Relaxed structures: Li3LaAg4

In Li3LaAg4, a fraction x of the Ag atoms was replaced by Au. Every composition used one cell of 16 atoms with 8 of these sites, and the atoms and the lattice relaxed.

Li3LaAg4 (C2/m), relaxed in PBEsol (GPAW):
{"group": "C2/m", "cell": {"a": 7.809, "b": 4.507, "c": 9.028, "beta": 106.69}, "sites": [["Ag", "4i", 0.0979, 0, 0.2934], ["Ag", "4i", 0.1277, 0.5, 0.8814], ["La", "2d", 0, 0.5, 0.5], ["Li", "2a", 0, 0, 0], ["Li", "4i", 0.2345, 0.5, 0.2041]]}

Li3LaAg2Au2 (C2/m), relaxed in PBEsol (GPAW):
{"group": "C2/m", "cell": {"a": 7.718, "b": 4.462, "c": 8.97, "beta": 106.59}, "sites": [["Ag", "4i", 0.1308, 0.5, 0.8917], ["Au", "4i", 0.0994, 0, 0.2967], ["La", "2d", 0, 0.5, 0.5], ["Li", "2a", 0, 0, 0], ["Li", "4i", 0.2381, 0.5, 0.2134]]}

Li3LaAgAu3 (Cm), relaxed in PBEsol (GPAW):
{"group": "Cm", "cell": {"a": 7.728, "b": 4.452, "c": 8.927, "beta": 106.79}, "sites": [["Ag", "2a", 0.1304, 0.5, 0.8898], ["Au", "2a", 0.1002, 0, 0.2991], ["Au", "2a", 0.3695, 0, 0.11], ["Au", "2a", 0.4005, 0.5, 0.7029], ["La", "2a", 0.4991, 0, 0.497], ["Li", "2a", 0.0007, 0, 0.0022], ["Li", "2a", 0.2361, 0.5, 0.208], ["Li", "2a", 0.2635, 0, 0.791]]}

Li3LaAu4 (C2/m), relaxed in PBEsol (GPAW):
{"group": "C2/m", "cell": {"a": 7.75, "b": 4.452, "c": 8.895, "beta": 107.05}, "sites": [["Au", "4i", 0.1005, 0, 0.2999], ["Au", "4i", 0.1295, 0.5, 0.885], ["La", "2d", 0, 0.5, 0.5], ["Li", "2a", 0, 0, 0], ["Li", "4i", 0.234, 0.5, 0.2031]]}
